Relaxed structures: In3P2As

The P and As atoms of In3P2As were arranged in different patterns on the sites that they share. All patterns used one cell of 12 atoms with 6 of these sites, and the atoms and the lattice relaxed.

In3P2As (C222), relaxed in PBEsol+D3 (SIESTA):
{"group": "C222", "cell": {"a": 5.949, "b": 17.831, "c": 5.949}, "sites": [["As", "4h", 0, 0.3335, 0.5], ["In", "4k", 0.25, 0.25, 0.2382], ["In", "8l", 0.2459, 0.0815, 0.7524], ["P", "2b", 0, 0.5, 0], ["P", "2d", 0, 0, 0.5], ["P", "4g", 0, 0.165, 0]]}

In3P2As (C2221), relaxed in PBEsol+D3 (SIESTA):
{"group": "C222_1", "cell": {"a": 5.95, "b": 17.828, "c": 5.948}, "sites": [["As", "4b", 0, 0.4151, 0.25], ["In", "4a", 0.2411, 0, 0], ["In", "8c", 0.2459, 0.1686, 0.4914], ["P", "4b", 0, 0.0838, 0.25], ["P", "4b", 0, 0.2487, 0.75]]}

In3P2As (I-4m2), relaxed in PBEsol+D3 (SIESTA):
{"group": "I-4m2", "cell": {"a": 4.207, "c": 17.835}, "sites": [["As", "2b", 0, 0, 0.5], ["In", "2c", 0, 0.5, 0.25], ["In", "4f", 0, 0.5, 0.5871], ["P", "4e", 0, 0, 0.1686]]}
